Relaxed structures: Cd5ZnS4Se2

One point defect at a time was put into Cd5ZnS4Se2: Cd vacancy (site 2 of 5); Cd vacancy (site 4 of 5). The perfect cell has 24 atoms. Its lattice was held, and the atoms relaxed.

Cd5ZnS4Se2 (Cm), relaxed in r2SCAN:
{"group": "Cm", "cell": {"a": 21.656, "b": 4.141, "c": 6.801, "beta": 90.13}, "sites": [["Cd", "2a", 0.048, 0.5, 0.4938], ["Cd", "2a", 0.111, 0, 0.0082], ["Cd", "2a", 0.2291, 0, 0.4933], ["Cd", "2a", 0.2777, 0.5, 0.9948], ["Cd", "2a", 0.4447, 0, 0.9895], ["S", "2a", 0.0542, 0.5, 0.1206], ["S", "2a", 0.2226, 0, 0.1198], ["S", "2a", 0.2858, 0.5, 0.6202], ["S", "2a", 0.4361, 0, 0.6151], ["Se", "2a", 0.1126, 0, 0.6192], ["Se", "2a", 0.3893, 0.5, 0.1501], ["Zn", "2a", 0.3885, 0.5, 0.5134]]}

Cd5ZnS4Se2 (Cm), relaxed in PBEsol:
{"group": "Cm", "cell": {"a": 21.466, "b": 4.105, "c": 6.746, "beta": 90.12}, "sites": [["Cd", "2a", 0.0551, 0.5, 0.011], ["Cd", "2a", 0.2224, 0, 0.0056], ["Cd", "2a", 0.2709, 0.5, 0.507], ["Cd", "2a", 0.389, 0.5, 0.9914], ["Cd", "2a", 0.4519, 0, 0.5062], ["S", "2a", 0.0637, 0.5, 0.385], ["S", "2a", 0.2144, 0, 0.3797], ["S", "2a", 0.2774, 0.5, 0.8801], ["S", "2a", 0.4458, 0, 0.8791], ["Se", "2a", 0.1107, 0, 0.8504], ["Se", "2a", 0.3872, 0.5, 0.3803], ["Zn", "2a", 0.1113, 0, 0.4861]]}

A neutral Cd vacancy (site 2 of 5) in Cd5ZnS4Se2 (Cm), 24-atom cell, spin-polarized, relaxed in r2SCAN:
23
Lattice="-0.0078 -4.141 6.8007 0.0078 -4.141 -6.8007 10.8278 2.0705 -0.0124" pbc="T T T"
Se 8.565 -1.956 -5.793
Cd 1.003 -2.073 -3.516
Cd 4.962 -4.14 -3.441
Zn 8.407 -2.052 -3.315
S 9.39 -4.137 -2.777
Se 2.428 -4.135 -2.59
S 6.18 -2.058 -2.581
S 9.437 0.005 -2.582
Cd 6.117 -6.189 -0.007
Cd 6.075 -2.087 -0.009
Cd 9.667 -0.003 -0.032
Cd 2.353 -4.226 0.074
Cd 2.386 0.072 0.094
S 1.013 -6.225 0.781
S 4.809 -4.154 0.801
S 1.232 -2.074 0.827
S 4.858 0.016 0.803
Se 8.526 -2.179 0.997
Cd 4.923 -4.139 3.354
Cd 0.994 -2.072 3.37
Zn 8.399 -2.078 3.472
Se 2.406 -4.152 4.227
S 6.174 -2.079 4.218

A neutral Cd vacancy (site 2 of 5) in Cd5ZnS4Se2 (Cm), 24-atom cell, spin-polarized, relaxed in PBEsol (doubtful):
23
Lattice="-0.0066 -4.1045 6.7463 0.0069 -4.1045 -6.7463 10.733 2.0519 -0.0108" pbc="T T T"
Cd 0.986 -2.054 -3.469
Cd 4.918 -4.105 -3.408
Zn 8.343 -2.061 -3.346
S 9.309 -4.105 -2.705
Se 2.403 -4.105 -2.556
S 6.129 -2.043 -2.563
S 9.343 0.001 -2.558
Cd 6.077 -6.133 -0.002
Cd 6.052 -2.068 -0.004
Cd 9.506 0.001 -0.002
Cd 2.329 -4.188 0.093
Cd 2.371 0.076 0.117
S 1.009 -6.169 0.793
S 4.771 -4.11 0.796
S 1.185 -2.052 0.818
S 4.83 0.012 0.799
Se 8.507 -5.94 0.95
Se 8.488 -2.261 0.947
Cd 4.885 -4.104 3.329
Cd 0.961 -2.057 3.346
Zn 8.335 -2.042 3.397
Se 2.387 -4.11 4.209
S 6.123 -2.061 4.184

A neutral Cd vacancy (site 4 of 5) in Cd5ZnS4Se2 (Cm), 24-atom cell, spin-polarized, relaxed in r2SCAN:
23
Lattice="-0.0078 -4.141 6.8007 0.0078 -4.141 -6.8007 10.8278 2.0705 -0.0124" pbc="T T T"
Se 8.424 -2.077 -5.809
Cd 4.935 -4.143 -3.537
Cd 1.075 -2.042 -3.494
Zn 8.406 -2.07 -3.319
Se 2.435 -4.139 -2.569
S 9.463 -4.14 -2.631
S 6.175 -2.086 -2.597
S 9.462 -0.005 -2.625
Cd 9.718 -4.152 -0.069
Cd 9.739 0.007 -0.056
Cd 5.955 -6.24 -0.044
Cd 5.964 -2.054 -0.038
Cd 2.372 -4.132 0.089
S 4.754 -0.008 0.75
S 1.238 -6.258 0.801
S 4.816 -4.145 0.846
S 1.262 -1.995 0.795
Se 8.435 -2.067 0.993
Cd 1.067 -2.093 3.299
Cd 4.878 -4.145 3.408
Zn 8.406 -2.075 3.488
S 6.17 -2.061 4.197
Se 2.386 -4.137 4.355

A neutral Cd vacancy (site 4 of 5) in Cd5ZnS4Se2 (Cm), 24-atom cell, spin-polarized, relaxed in PBEsol (doubtful):
23
Lattice="-0.0066 -4.1045 6.7463 0.0069 -4.1045 -6.7463 10.733 2.0519 -0.0108" pbc="T T T"
Se 8.349 -2.051 -5.769
Cd 4.91 -4.105 -3.51
Cd 1.086 -2.004 -3.498
Zn 8.339 -2.051 -3.288
Se 2.413 -4.106 -2.55
S 9.397 -4.103 -2.613
S 6.117 -2.058 -2.563
S 9.401 -0.003 -2.61
Cd 9.65 -4.106 -0.067
Cd 9.661 0.012 -0.061
Cd 5.883 -6.209 -0.026
Cd 5.895 -2.002 -0.015
Cd 2.325 -4.105 0.099
S 1.257 -6.257 0.765
S 4.765 -4.105 0.835
S 1.267 -1.949 0.766
S 4.647 -0.003 0.755
Se 8.365 -2.045 0.981
Cd 1.078 -2.103 3.251
Cd 4.81 -4.109 3.379
Zn 8.337 -2.058 3.467
S 6.11 -2.051 4.176
Se 2.358 -4.106 4.377
